Hexagonal InGaBN3 from first principles

InGaBN3 was built from AlB2N3 (P63/mcm; itself made from BN by substitution) by replacing Al by In, then replacing 50% of the B by Ga in an ordered pattern.

How was it computed?
Structure relaxed by rev-vdW-DF2 in the program VASP. Also run on that structure: the hybrid HSE06@PBE (GPAW), r2SCAN+rVV10 (VASP) and LDA (GPAW).

Computing times, on virtual CPUs of a shared server
Method | k-points | One run
rev-vdW-DF2 (VASP) | 6×6×4 | not given
LDA (GPAW) | 6×6×4 | 4 min on 2 CPUs
r2SCAN+rVV10 (VASP) | 6×6×4 | not given
HSE06@PBE (GPAW) | 4×4×2 | 2 min on 4 CPUs
One run is the wall time to compute the 12-atom cell from scratch, at fixed geometry with those k-points, plus any analysis of its bands, orbitals and charges, which differs between methods.

Where are the atoms?
The crystal is hexagonal (P63/m). Its primitive cell in fractional coordinates:
a, b, c = 5.329, 5.329, 6.833 Å; α, β, γ = 90°, 90°, 120°
Ga 0.6667 0.3333 0.75
Ga 0.3333 0.6667 0.25
B 0.6667 0.3333 0.25
B 0.3333 0.6667 0.75
N 0.9541 0.593 0.25
N 0.593 0.6389 0.75
N 0.6389 0.0459 0.25
N 0.3611 0.9541 0.75
N 0.407 0.3611 0.25
N 0.0459 0.407 0.75
In 0 0 0.75
In 0 0 0.25

In has 3 N at 2.06 Å; Ga has 3 N at 1.86 Å; B has 3 N at 1.46 Å.

What does the calculation predict?
Property | Method and value
Band gap (eV) | rev-vdW-DF2 gives 1.44, HSE06@PBE gives 2.55, r2SCAN+rVV10 gives 1.76, LDA gives 1.46
Formation energy (eV/atom) | rev-vdW-DF2 gives −0.273
Volume per atom (Å³) | rev-vdW-DF2 gives 14.01
Harmonic-mean electron mass (m_e) | LDA gives 0.384
Harmonic-mean hole mass (m_e) | LDA gives 1.37

In rev-vdW-DF2 the gap is direct; the valence edge is mainly N p.